Computed properties of Ag4Pt2GaGe (P-6m2)

Ag4Pt2GaGe was modelled from Mg4Pt2GaGe (P-6m2) by replacing Mg by Ag.

How was it computed?
Structure relaxed by r2SCAN in our DFT code. Relaxed separately: PBEsol (our DFT code) and the machine-learned potential SevenNet-l3i5.

Computing times, on virtual CPUs of a shared AMD EPYC server
Method | k-points | One run
r2SCAN (our DFT code) | 10×10×5 | 77 s on 1 CPU
r2SCAN (GPAW) | 10×10×5 | not given
PBEsol (our DFT code) | 10×10×5 | 63 s on 1 CPU
r2SCAN+SOC (our DFT code) | 10×10×5 | 1.9 min on 2 CPUs
r2SCAN-L (VASP) | 10×10×5 | not given
HSE06 (our DFT code) | 8×8×4 | 97 s on 6 CPUs
SevenNet-l3i5 | n/a | under 1 s on 1 CPU
One run is the wall time to compute the 8-atom cell from scratch, at fixed geometry with those k-points, plus any analysis of its bands, orbitals and charges, which differs between methods.

The density of states is a broadened average over interpolated bands, and can be 20% or more from the value at the Fermi level itself.

What does the calculation predict?
Property | r2SCAN | PBEsol | SevenNet-l3i5
Formation energy (eV/atom) | −0.142 | −0.137 | −0.213
Volume per atom (Å³) | 17.59 | 17.09 | 17.97
Bulk modulus (GPa) | n/a | 133 | 106
Density of states at E_F (states/eV per atom) | 0.41 | 0.43 | n/a
Highest phonon at Γ (cm⁻¹) | n/a | 219 | 192

It has no band gap in r2SCAN. It has none in HSE06 either.

What is known of its stability?
At 0 K, PBEsol finds an imaginary vibration in a supercell of 256 atoms, which may only come from too few k-points.

Where are the atoms?
The crystal is hexagonal (P-6m2). Its primitive cell in fractional coordinates:
a, b, c = 4.304, 4.304, 8.77 Å; α, β, γ = 90°, 90°, 120°
Ag 0 0 0.3266
Ag 0 0 0.6734
Ag 0.3333 0.6667 0.1692
Ag 0.3333 0.6667 0.8308
Ga 0.6667 0.3333 0
Ge 0.6667 0.3333 0.5
Pt 0 0 0
Pt 0.3333 0.6667 0.5